Relaxed structures: Ga6AlN2P5

In Ga6AlN2P5, every P atom was replaced by As or Sb. Each began in the structure of Ga6AlN2P5, and the atoms and the lattice relaxed within its symmetry.

Ga6AlN2P5 (Cm), relaxed in PBEsol (Quantum ESPRESSO):
{"group": "Cm", "cell": {"a": 12.064, "b": 3.674, "c": 10.906, "beta": 95.03}, "sites": [["Al", "2a", 0.3475, 0.5, 0.3942], ["Ga", "2a", 0.0922, 0.5, 0.2555], ["Ga", "2a", 0.1395, 0, 0.5603], ["Ga", "2a", 0.2028, 0.5, 0.8705], ["Ga", "2a", 0.3057, 0, 0.1626], ["Ga", "2a", 0.4213, 0, 0.7166], ["Ga", "2a", 0.4863, 0.5, 0.0342], ["N", "2a", 0.2606, 0.5, 0.2411], ["N", "2a", 0.4634, 0, 0.1189], ["P", "2a", 0.0406, 0, 0.3674], ["P", "2a", 0.1048, 0.5, 0.6786], ["P", "2a", 0.1731, 0, 0.9916], ["P", "2a", 0.3238, 0, 0.5211], ["P", "2a", 0.3885, 0.5, 0.8373]]}

Ga6AlN2As5 (Cm), relaxed in r2SCAN (VASP):
{"group": "Cm", "cell": {"a": 12.42, "b": 3.801, "c": 11.251, "beta": 94.95}, "sites": [["Al", "2a", 0.345, 0.5, 0.388], ["As", "2a", 0.0407, 0, 0.3636], ["As", "2a", 0.1047, 0.5, 0.6784], ["As", "2a", 0.1724, 0, 0.9959], ["As", "2a", 0.3245, 0, 0.5174], ["As", "2a", 0.3883, 0.5, 0.8399], ["Ga", "2a", 0.0951, 0.5, 0.2516], ["Ga", "2a", 0.1394, 0, 0.5582], ["Ga", "2a", 0.2013, 0.5, 0.8728], ["Ga", "2a", 0.3094, 0, 0.165], ["Ga", "2a", 0.42, 0, 0.7165], ["Ga", "2a", 0.4842, 0.5, 0.0408], ["N", "2a", 0.2619, 0.5, 0.2401], ["N", "2a", 0.4631, 0, 0.1217]]}

Ga6AlN2As5 (Cm), relaxed in PBEsol (Quantum ESPRESSO):
{"group": "Cm", "cell": {"a": 12.387, "b": 3.796, "c": 11.243, "beta": 94.87}, "sites": [["Al", "2a", 0.3445, 0.5, 0.3871], ["As", "2a", 0.0407, 0, 0.3624], ["As", "2a", 0.1047, 0.5, 0.6782], ["As", "2a", 0.1722, 0, 0.9969], ["As", "2a", 0.3251, 0, 0.5174], ["As", "2a", 0.3886, 0.5, 0.8412], ["Ga", "2a", 0.0962, 0.5, 0.2501], ["Ga", "2a", 0.139, 0, 0.5574], ["Ga", "2a", 0.2005, 0.5, 0.873], ["Ga", "2a", 0.3099, 0, 0.1657], ["Ga", "2a", 0.4195, 0, 0.7172], ["Ga", "2a", 0.4838, 0.5, 0.0429], ["N", "2a", 0.2617, 0.5, 0.2383], ["N", "2a", 0.4633, 0, 0.1223]]}

Ga6AlN2Sb5 (Cm), unstable to distortion according to a learned potential, relaxed in PBEsol (Quantum ESPRESSO):
{"group": "Cm", "cell": {"a": 12.964, "b": 4.036, "c": 12.045, "beta": 94.86}, "sites": [["Al", "2a", 0.3365, 0.5, 0.3697], ["Ga", "2a", 0.1032, 0.5, 0.2402], ["Ga", "2a", 0.1361, 0, 0.5532], ["Ga", "2a", 0.198, 0.5, 0.8766], ["Ga", "2a", 0.3183, 0, 0.1691], ["Ga", "2a", 0.4143, 0, 0.7183], ["Ga", "2a", 0.4807, 0.5, 0.0633], ["N", "2a", 0.2612, 0.5, 0.2305], ["N", "2a", 0.4653, 0, 0.1295], ["Sb", "2a", 0.0401, 0, 0.3553], ["Sb", "2a", 0.1045, 0.5, 0.6788], ["Sb", "2a", 0.1724, 0, 0.0037], ["Sb", "2a", 0.3267, 0, 0.5115], ["Sb", "2a", 0.3928, 0.5, 0.8503]]}

Ga6AlN2As5 (Cm), held on the lattice of Ga6AlN2P5, relaxed in r2SCAN (VASP):
{"group": "Cm", "cell": {"a": 12.101, "b": 3.684, "c": 10.926, "beta": 95.08}, "sites": [["Al", "2a", 0.3469, 0.5, 0.3883], ["As", "2a", 0.0416, 0, 0.3621], ["As", "2a", 0.1045, 0.5, 0.6783], ["As", "2a", 0.1706, 0, 0.9978], ["As", "2a", 0.3258, 0, 0.5181], ["As", "2a", 0.3876, 0.5, 0.8416], ["Ga", "2a", 0.0974, 0.5, 0.2486], ["Ga", "2a", 0.1394, 0, 0.5573], ["Ga", "2a", 0.1996, 0.5, 0.8733], ["Ga", "2a", 0.3092, 0, 0.1658], ["Ga", "2a", 0.4193, 0, 0.7175], ["Ga", "2a", 0.4822, 0.5, 0.0423], ["N", "2a", 0.2631, 0.5, 0.238], ["N", "2a", 0.4627, 0, 0.121]]}

Ga6AlN2As5 (Cm), held on the lattice of Ga6AlN2P5, relaxed in PBEsol (Quantum ESPRESSO):
{"group": "Cm", "cell": {"a": 12.063, "b": 3.675, "c": 10.905, "beta": 95.03}, "sites": [["Al", "2a", 0.3466, 0.5, 0.3875], ["As", "2a", 0.0415, 0, 0.3605], ["As", "2a", 0.1045, 0.5, 0.6781], ["As", "2a", 0.1703, 0, 0.9993], ["As", "2a", 0.3267, 0, 0.5184], ["As", "2a", 0.3876, 0.5, 0.8429], ["Ga", "2a", 0.0985, 0.5, 0.2465], ["Ga", "2a", 0.1391, 0, 0.5561], ["Ga", "2a", 0.1986, 0.5, 0.8739], ["Ga", "2a", 0.3101, 0, 0.1669], ["Ga", "2a", 0.419, 0, 0.7185], ["Ga", "2a", 0.4815, 0.5, 0.044], ["N", "2a", 0.2632, 0.5, 0.2361], ["N", "2a", 0.4628, 0, 0.1213]]}
